Relaxed structures: HfTiN2

Biaxial strain was applied to HfTiN2 in the (001) plane. Positive strain is tensile. Indices refer to the conventional cell of the ordered crystal (C2). On the cubic axes of the simpler crystal in which Ti and Hf aren't told apart, (001) is of the type {111}. The atoms and the rest of the lattice relaxed, so that the only stress is the imposed one.

HfTiN2 (C2), -2.4% biaxial strain in the (001) plane, relaxed in PBEsol:
{"group": "C2", "cell": {"a": 5.228, "b": 9.055, "c": 5.433, "beta": 108.75}, "sites": [["Hf", "2a", 0, 0.6659, 0], ["Hf", "2b", 0, 0.1661, 0.5], ["Hf", "2b", 0, 0.8341, 0.5], ["N", "4c", 0.2452, 0.1646, 0.2448], ["N", "4c", 0.2463, 0.3379, 0.7534], ["N", "4c", 0.2466, 0.4975, 0.2455], ["Ti", "2a", 0, 0.3369, 0], ["Ti", "2a", 0, 0.9991, 0], ["Ti", "2b", 0, 0.4978, 0.5]]}

HfTiN2 (C2), -1.2% biaxial strain in the (001) plane, relaxed in PBEsol:
{"group": "C2", "cell": {"a": 5.292, "b": 9.166, "c": 5.391, "beta": 109.09}, "sites": [["Hf", "2a", 0, 0.6655, 0], ["Hf", "2b", 0, 0.166, 0.5], ["Hf", "2b", 0, 0.8345, 0.5], ["N", "4c", 0.2456, 0.1647, 0.2453], ["N", "4c", 0.2464, 0.3376, 0.7531], ["N", "4c", 0.2468, 0.4978, 0.2461], ["Ti", "2a", 0, 0.338, 0], ["Ti", "2a", 0, 0.9988, 0], ["Ti", "2b", 0, 0.497, 0.5]]}

HfTiN2 (C2), +1.2% biaxial strain in the (001) plane, relaxed in PBEsol:
{"group": "C2", "cell": {"a": 5.421, "b": 9.389, "c": 5.313, "beta": 109.8}, "sites": [["Hf", "2a", 0, 0.6646, 0], ["Hf", "2b", 0, 0.1661, 0.5], ["Hf", "2b", 0, 0.8352, 0.5], ["N", "4c", 0.2464, 0.1651, 0.2462], ["N", "4c", 0.2467, 0.3368, 0.7526], ["N", "4c", 0.2471, 0.4982, 0.2471], ["Ti", "2a", 0, 0.3398, 0], ["Ti", "2a", 0, 0.9985, 0], ["Ti", "2b", 0, 0.4956, 0.5]]}

HfTiN2 (C2), +2.4% biaxial strain in the (001) plane, relaxed in PBEsol:
{"group": "C2", "cell": {"a": 5.485, "b": 9.5, "c": 5.277, "beta": 110.14}, "sites": [["Hf", "2a", 0, 0.664, 0], ["Hf", "2b", 0, 0.1662, 0.5], ["Hf", "2b", 0, 0.8357, 0.5], ["N", "4c", 0.2469, 0.1652, 0.2467], ["N", "4c", 0.2469, 0.3365, 0.7524], ["N", "4c", 0.2474, 0.4984, 0.2475], ["Ti", "2a", 0, 0.3408, 0], ["Ti", "2a", 0, 0.9983, 0], ["Ti", "2b", 0, 0.4947, 0.5]]}

HfTiN2 (C2), +2.4% biaxial strain in the (001) plane, other dimensions held, relaxed in PBEsol:
{"group": "C2", "cell": {"a": 5.485, "b": 9.5, "c": 5.365, "beta": 109.88}, "sites": [["Hf", "2a", 0, 0.6643, 0], ["Hf", "2b", 0, 0.166, 0.5], ["Hf", "2b", 0, 0.8356, 0.5], ["N", "4c", 0.2473, 0.1655, 0.2469], ["N", "4c", 0.2473, 0.3361, 0.7519], ["N", "4c", 0.2476, 0.4986, 0.2476], ["Ti", "2a", 0, 0.341, 0], ["Ti", "2a", 0, 0.9981, 0], ["Ti", "2b", 0, 0.4947, 0.5]]}
